Relaxed structures: Fe6Pt3PdNi2

In Fe6Pt3PdNi2, every Pt atom was replaced by Mn, Co or Cu. Each began in the structure of Fe6Pt3PdNi2, and the atoms and the lattice relaxed within its symmetry.

Fe6Pt3PdNi2 (P4/mmm), spin-polarized, relaxed in r2SCAN:
{"group": "P4/mmm", "cell": {"a": 2.682, "c": 21.744}, "sites": [["Fe", "2g", 0, 0, 0.087], ["Fe", "2g", 0, 0, 0.2609], ["Fe", "2g", 0, 0, 0.413], ["Ni", "2h", 0.5, 0.5, 0.3371], ["Pd", "1c", 0.5, 0.5, 0], ["Pt", "1d", 0.5, 0.5, 0.5], ["Pt", "2h", 0.5, 0.5, 0.174]]}

Fe6Cu3PdNi2 (P4/mmm), spin-polarized, relaxed in r2SCAN:
{"group": "P4/mmm", "cell": {"a": 2.561, "c": 21.818}, "sites": [["Cu", "1d", 0.5, 0.5, 0.5], ["Cu", "2h", 0.5, 0.5, 0.174], ["Fe", "2g", 0, 0, 0.0903], ["Fe", "2g", 0, 0, 0.258], ["Fe", "2g", 0, 0, 0.4161], ["Ni", "2h", 0.5, 0.5, 0.3371], ["Pd", "1c", 0.5, 0.5, 0]]}

Fe6Mn3PdNi2 (P4/mmm), held on the lattice of Fe6Pt3PdNi2, spin-polarized, relaxed in PBEsol:
{"group": "P4/mmm", "cell": {"a": 2.635, "c": 21.723}, "sites": [["Fe", "2g", 0, 0, 0.0892], ["Fe", "2g", 0, 0, 0.2602], ["Fe", "2g", 0, 0, 0.415], ["Mn", "1d", 0.5, 0.5, 0.5], ["Mn", "2h", 0.5, 0.5, 0.1748], ["Ni", "2h", 0.5, 0.5, 0.3375], ["Pd", "1c", 0.5, 0.5, 0]]}
